Relaxed structures: ZrSSe

In a sheet of ZrSSe, every Zr atom was replaced by Ti, Sn or Hf. Each began in the structure of ZrSSe, and the atoms and the in-plane lattice relaxed within its symmetry.

A sheet of ZrSSe, relaxed in revTPSS (VASP):
6
Lattice="6.4279 0 0 0 3.7153 0 0 0 16.233" pbc="T T F"
Se 4.337 0 6.503
S 1.106 1.858 6.684
Zr 0.07 0 8.099
Zr 3.233 1.858 8.134
S 2.197 0 9.548
Se 5.394 1.858 9.73

A sheet of TiSSe, relaxed in r2SCAN (VASP):
6
Lattice="6.0456 0 0 0 3.4872 0 0 0 16.0874" pbc="T T F"
Se 4.085 0 6.493
S 1.037 1.744 6.669
Ti 0.082 0 8.031
Ti 3.025 1.744 8.056
S 2.07 0 9.418
Se 5.067 1.744 9.594

A sheet of HfSSe, relaxed in revTPSS (VASP):
6
Lattice="6.3475 0 0 0 3.6701 0 0 0 16.2163" pbc="T T F"
Se 4.284 0 6.503
S 1.091 1.835 6.686
Hf 0.069 0 8.099
Hf 3.192 1.835 8.117
S 2.171 0 9.531
Se 5.325 1.835 9.713

A sheet of TiSSe, held on the lattice of ZrSSe, relaxed in r2SCAN (VASP):
6
Lattice="6.4892 0 0 0 3.7533 0 0 0 16.233" pbc="T T F"
Se 4.377 0 6.679
S 1.108 1.877 6.854
Ti 0.064 0 8.019
Ti 3.27 1.877 8.214
S 2.227 0 9.379
Se 5.446 1.877 9.554

A sheet of TiSSe, held on the lattice of ZrSSe, relaxed in PBEsol (VASP):
6
Lattice="6.375 0 0 0 3.6906 0 0 0 16.233" pbc="T T F"
Se 4.299 0 6.662
S 1.09 1.845 6.849
Ti 0.061 0 8.017
Ti 3.214 1.845 8.216
S 2.186 0 9.384
Se 5.352 1.845 9.571
